Relaxed structures: LaFeO3

In LaFeO3, one La atom in 8 was replaced by Zr, Ba or Hf. All runs used one cell of 40 atoms, in which the atoms and the lattice relaxed.

LaFeO3 (Pnma), spin-polarized, relaxed in r2SCAN:
{"group": "Pnma", "cell": {"a": 5.605, "b": 7.882, "c": 5.565}, "sites": [["Fe", "4a", 0, 0, 0], ["La", "4c", 0.0367, 0.25, 0.4923], ["O", "4c", 0.0175, 0.75, 0.0804], ["O", "8d", 0.2121, 0.5429, 0.7131]]}

LaFeO3 (Pnma), spin-polarized, relaxed in HSE06:
{"group": "Pnma", "cell": {"a": 5.61, "b": 7.866, "c": 5.544}, "sites": [["Fe", "4a", 0, 0, 0], ["La", "4c", 0.0391, 0.25, 0.4912], ["O", "4c", 0.0199, 0.75, 0.0812], ["O", "8d", 0.211, 0.5435, 0.7119]]}

Zr substituting for La in LaFeO3 (Pnma), 1 in 8, spin-polarized, relaxed in r2SCAN:
40
Lattice="-5.6275 0 -5.5088 5.6323 0 -5.5135 5.6299 -7.8518 -0.0024" pbc="T T T"
Fe 5.637 -7.832 -11.007
O 4.615 -7.328 -9.231
O 4.615 -4.45 -9.231
O 2.961 -1.967 -8.735
Zr 6.012 -5.889 -8.467
Fe 8.442 -7.846 -8.264
Fe 2.847 -7.828 -8.246
Fe 2.847 -3.95 -8.246
La -0.221 -1.979 -8.212
O 2.626 -5.889 -7.827
O 1.197 -3.598 -7.076
O 1.197 -0.417 -7.116
O -1.648 -3.652 -6.63
O 3.969 -3.55 -6.635
O -1.661 -0.376 -6.633
O 3.982 -0.274 -6.632
O 5.544 -5.889 -6.406
O -0.128 -5.889 -5.964
Fe 5.631 -7.842 -5.578
Fe 5.631 -3.936 -5.578
La -3.065 -1.98 -5.577
La 2.565 -1.945 -5.58
La 3.074 -5.889 -5.506
Fe 0.005 -3.946 -5.493
La 8.689 -5.889 -5.446
O 5.711 -1.929 -5.051
O 0.081 -1.996 -5.049
O 7.268 -7.513 -4.381
O 7.268 -4.265 -4.381
O 1.55 -7.353 -4.255
O 1.55 -4.425 -4.255
O 4.433 -7.434 -3.966
O 4.433 -4.344 -3.966
O 2.959 -1.959 -3.224
La 5.877 -5.889 -2.783
Fe 2.81 -3.932 -2.75
La -0.224 -1.947 -2.701
O 2.488 -5.889 -2.275
O 1.195 -3.509 -1.605
O 1.195 -0.328 -1.564

Zr substituting for La in LaFeO3 (Pnma), 1 in 8, spin-polarized, relaxed in PBEsol (doubtful):
40
Lattice="-5.4512 0 -5.3814 5.4592 0 -5.3894 5.4552 -7.6605 -0.004" pbc="T T T"
Fe 5.466 -7.613 -10.734
O 4.448 -7.2 -9.114
O 4.448 -4.29 -9.114
O 2.793 -1.929 -8.419
Zr 5.834 -5.745 -8.294
Fe 2.72 -7.651 -8.07
Fe 2.72 -3.84 -8.07
Fe 2.742 -0.004 -8.055
La -0.173 -1.916 -8.013
O 2.579 -5.745 -7.797
O 1.221 -0.336 -6.875
O 1.176 -3.589 -6.828
O -1.503 -3.638 -6.501
O 3.908 -3.512 -6.545
O -1.547 -0.318 -6.541
O 3.952 -0.192 -6.505
O 5.401 -5.745 -6.272
O -0.027 -5.745 -5.742
La 2.949 -5.745 -5.459
Fe 5.449 -3.813 -5.429
La -2.923 -1.908 -5.42
La 2.532 -1.922 -5.424
Fe -0.006 -0.017 -5.425
La 8.393 -5.745 -5.309
Fe 0.007 -3.878 -5.345
O 0.015 -2.022 -5.005
O 5.47 -1.808 -5.009
O 6.956 -7.411 -4.234
O 1.469 -7.257 -4.155
O 1.469 -4.234 -4.155
O 6.956 -4.08 -4.234
O 4.257 -7.353 -3.939
O 4.257 -4.138 -3.939
O 2.789 -1.901 -3.034
La 5.607 -5.745 -2.701
Fe 2.738 -3.826 -2.67
La -0.177 -1.914 -2.627
O 2.517 -5.745 -2.338
O 1.217 -3.495 -1.489
O 1.172 -0.241 -1.442

Ba substituting for La in LaFeO3 (Pnma), 1 in 8, spin-polarized, relaxed in r2SCAN:
40
Lattice="-5.5716 0 -5.5847 5.5562 0 -5.5697 5.5639 -7.868 0.0075" pbc="T T T"
O 4.234 -7.691 -9.698
O 4.234 -4.111 -9.698
O 2.782 -1.971 -8.75
Ba 5.638 -5.901 -8.363
Fe 2.753 -3.929 -8.368
Fe 2.769 -0.006 -8.36
La -0.162 -1.955 -8.328
O 2.68 -5.901 -7.946
O 1.204 -3.624 -7.147
O 1.259 -0.308 -7.086
O -1.535 -3.564 -6.846
O 4.011 -3.625 -6.818
O 4.029 -0.37 -6.839
O -1.553 -0.309 -6.825
O -0.106 -5.901 -5.992
O 5.43 -5.901 -5.773
Fe -0.004 -3.923 -5.585
Fe 5.56 -3.935 -5.553
La -2.923 -1.976 -5.591
La 2.641 -1.958 -5.583
Fe -0.004 0.001 -5.561
La 2.911 -5.901 -5.536
La 8.494 -5.901 -5.543
O 5.666 -1.988 -5.156
O 0.102 -1.946 -5.163
O 1.604 -7.615 -4.403
O 1.604 -4.187 -4.403
O 7.106 -7.531 -4.324
O 7.106 -4.271 -4.324
O 4.338 -7.644 -3.997
O 4.338 -4.158 -3.997
O 2.79 -1.963 -3.173
La 5.675 -5.901 -2.849
Fe 2.777 -3.928 -2.782
La -0.155 -1.979 -2.75
Fe 2.761 -0.005 -2.791
O 2.877 -5.901 -2.383
O 1.212 -0.31 -1.57
O 1.267 -3.626 -1.509
Fe 0.003 -0.011 -0.008

Ba substituting for La in LaFeO3 (Pnma), 1 in 8, spin-polarized, relaxed in PBEsol (doubtful):
40
Lattice="-5.3895 0 -5.4247 5.4089 0 -5.4442 5.3992 -7.6112 -0.0098" pbc="T T T"
O 4.016 -3.873 -9.573
O 2.664 -1.905 -8.376
Ba 5.418 -5.708 -8.162
Fe 2.705 -3.802 -8.159
La 0.008 -1.892 -8.14
O 2.659 -5.708 -7.912
O -1.331 -3.579 -6.798
O 1.331 -3.643 -6.827
O 4.03 -3.59 -6.768
O -1.369 -0.215 -6.759
O 1.381 -0.163 -6.775
O 4.068 -0.227 -6.807
O -0.042 -5.708 -5.691
O 5.352 -5.708 -5.527
Fe 5.409 -7.608 -5.434
La 2.719 -5.708 -5.43
La 8.122 -5.708 -5.445
Fe 0.01 -3.797 -5.444
Fe 5.409 -3.809 -5.434
La -2.701 -1.903 -5.419
La 2.699 -1.902 -5.428
O 0.059 -1.896 -5.194
O 5.459 -1.91 -5.204
O 1.434 -7.482 -4.16
O 1.434 -3.935 -4.16
O 4.078 -7.502 -4.059
O 9.405 -7.544 -4.148
O 6.763 -7.428 -4.093
O 6.763 -3.989 -4.093
O 4.078 -3.914 -4.059
O 2.654 -1.901 -2.942
La 5.416 -5.708 -2.759
Fe 2.712 -3.799 -2.724
La -0.002 -1.913 -2.705
Fe -2.687 -0.007 -2.714
Fe 2.696 -0.004 -2.724
O 2.827 -5.708 -2.483
O 1.321 -0.163 -1.392
O 1.372 -3.642 -1.341
Fe 0 -0.008 -0.009

Ba substituting for La in LaFeO3 (Pnma), 1 in 8, spin-polarized, relaxed in HSE06:
40
Lattice="-5.5838 0 -5.5756 5.5528 0 -5.5451 5.5683 -7.8668 0.0153" pbc="T T T"
O 4.236 -7.669 -9.652
O 4.236 -4.131 -9.652
O 2.802 -1.97 -8.736
Ba 5.644 -5.9 -8.33
Fe 2.741 -3.929 -8.341
La -0.204 -1.957 -8.296
Fe 2.757 -0.005 -8.331
O 2.655 -5.9 -7.901
O 1.184 -3.608 -7.135
O 1.238 -0.326 -7.073
O -1.557 -3.556 -6.816
O 3.994 -3.614 -6.782
O 4.011 -0.377 -6.801
O -1.574 -0.32 -6.797
O -0.122 -5.9 -5.987
O 5.411 -5.9 -5.759
Fe -0.012 -3.923 -5.568
La -2.955 -1.973 -5.586
La 2.614 -1.96 -5.57
La 2.924 -5.9 -5.509
La 8.516 -5.9 -5.507
Fe 5.557 -3.932 -5.529
Fe -0.012 -0.001 -5.544
O 5.672 -1.984 -5.117
O 0.104 -1.949 -5.132
O 1.614 -7.609 -4.4
O 1.614 -4.191 -4.4
O 7.117 -7.519 -4.312
O 7.117 -4.281 -4.312
O 4.351 -7.631 -3.966
O 4.351 -4.169 -3.966
O 2.818 -1.963 -3.176
La 5.693 -5.9 -2.842
Fe 2.772 -3.929 -2.77
Fe 2.757 -0.005 -2.78
La -0.188 -1.977 -2.736
O 2.859 -5.9 -2.359
O 1.2 -0.326 -1.574
O 1.253 -3.607 -1.513
Fe 0.004 -0.01 -0.007

Hf substituting for La in LaFeO3 (Pnma), 1 in 8, spin-polarized, relaxed in r2SCAN:
40
Lattice="-5.6262 0 -5.507 5.6279 0 -5.5086 5.627 -7.8507 -0.0008" pbc="T T T"
Fe 5.631 -7.831 -10.996
O 4.618 -7.317 -9.214
O 4.618 -4.459 -9.214
O 2.957 -1.967 -8.728
Hf 6.013 -5.888 -8.479
Fe 8.434 -7.843 -8.254
Fe 2.847 -7.825 -8.24
Fe 2.847 -3.951 -8.24
La -0.222 -1.982 -8.206
O 2.618 -5.888 -7.823
O 1.198 -3.601 -7.067
O 1.2 -0.43 -7.106
O -1.648 -3.655 -6.627
O 3.966 -3.548 -6.631
O -1.661 -0.377 -6.63
O 3.979 -0.27 -6.628
O 5.538 -5.888 -6.432
O -0.131 -5.888 -5.96
Fe 5.627 -7.837 -5.58
Fe 5.627 -3.939 -5.58
La -3.064 -1.98 -5.575
La 2.563 -1.945 -5.576
La 3.073 -5.888 -5.507
Fe 0.003 -3.945 -5.488
La 8.683 -5.888 -5.438
O 0.077 -1.999 -5.045
O 5.704 -1.926 -5.045
O 7.261 -7.512 -4.376
O 7.261 -4.264 -4.376
O 1.54 -7.339 -4.243
O 1.54 -4.437 -4.243
O 4.428 -7.43 -3.967
O 4.428 -4.346 -3.967
O 2.957 -1.959 -3.221
La 5.872 -5.888 -2.779
Fe 2.806 -3.933 -2.746
La -0.223 -1.943 -2.698
O 2.473 -5.888 -2.267
O 1.199 -3.496 -1.598
O 1.197 -0.325 -1.559

Hf substituting for La in LaFeO3 (Pnma), 1 in 8, spin-polarized, relaxed in PBEsol (doubtful):
40
Lattice="-5.4554 0 -5.3812 5.4609 0 -5.3867 5.4582 -7.6634 -0.0028" pbc="T T T"
Fe 5.467 -7.614 -10.729
O 4.459 -7.192 -9.099
O 4.459 -4.303 -9.099
O 2.794 -1.929 -8.416
Hf 5.843 -5.748 -8.312
Fe 2.719 -7.653 -8.066
Fe 2.719 -3.842 -8.066
La -0.177 -1.917 -8.009
Fe 2.743 -0.004 -8.05
O 2.571 -5.748 -7.797
O 1.223 -0.348 -6.869
O 1.172 -3.591 -6.825
O -1.506 -3.641 -6.495
O 3.906 -3.511 -6.54
O -1.552 -0.321 -6.537
O 3.952 -0.191 -6.497
O 5.396 -5.748 -6.303
O -0.034 -5.748 -5.741
La 2.96 -5.748 -5.464
Fe 5.454 -3.817 -5.431
La -2.929 -1.906 -5.418
La 2.53 -1.925 -5.421
Fe -0.004 -0.014 -5.429
La 8.397 -5.748 -5.303
Fe 0.007 -3.881 -5.343
O 0.014 -2.028 -4.998
O 5.472 -1.804 -5.001
O 6.958 -7.412 -4.233
O 1.468 -7.248 -4.153
O 1.468 -4.247 -4.153
O 6.958 -4.083 -4.233
O 4.259 -7.353 -3.936
O 4.259 -4.143 -3.936
O 2.791 -1.902 -3.032
La 5.609 -5.748 -2.699
Fe 2.74 -3.828 -2.666
La -0.18 -1.914 -2.625
O 2.503 -5.748 -2.329
O 1.22 -3.484 -1.485
O 1.169 -0.241 -1.441

Hf substituting for La in LaFeO3 (Pnma), 1 in 8, spin-polarized, relaxed in HSE06:
40
Lattice="-5.6197 0 -5.4962 5.6235 0 -5.4998 5.6216 -7.8486 -0.0018" pbc="T T T"
Fe 5.628 -7.83 -10.974
O 4.613 -7.314 -9.209
O 4.613 -4.459 -9.209
O 2.964 -1.96 -8.731
Hf 6.016 -5.886 -8.472
Fe 2.846 -7.821 -8.217
Fe 8.426 -7.842 -8.245
Fe 2.846 -3.952 -8.217
La -0.23 -1.988 -8.197
O 2.627 -5.886 -7.78
O 1.181 -3.605 -7.06
O 1.208 -0.44 -7.127
O -1.659 -3.659 -6.608
O 3.94 -3.526 -6.638
O -1.682 -0.398 -6.636
O 3.962 -0.265 -6.61
O 5.552 -5.886 -6.409
O -0.155 -5.886 -5.952
Fe 5.624 -7.803 -5.586
Fe 5.624 -3.97 -5.586
La -3.084 -1.997 -5.574
La 2.538 -1.927 -5.576
La 3.118 -5.886 -5.477
Fe 0.004 -3.943 -5.474
La 8.67 -5.886 -5.426
O 0.094 -2.036 -5.025
O 5.716 -1.888 -5.027
O 7.284 -7.507 -4.343
O 7.284 -4.266 -4.343
O 1.544 -7.315 -4.244
O 1.544 -4.458 -4.244
O 4.418 -7.426 -3.925
O 4.418 -4.347 -3.925
O 2.962 -1.965 -3.233
La 5.88 -5.886 -2.767
Fe 2.803 -3.931 -2.745
La -0.232 -1.937 -2.699
O 2.463 -5.886 -2.258
O 1.207 -3.485 -1.629
O 1.179 -0.32 -1.562
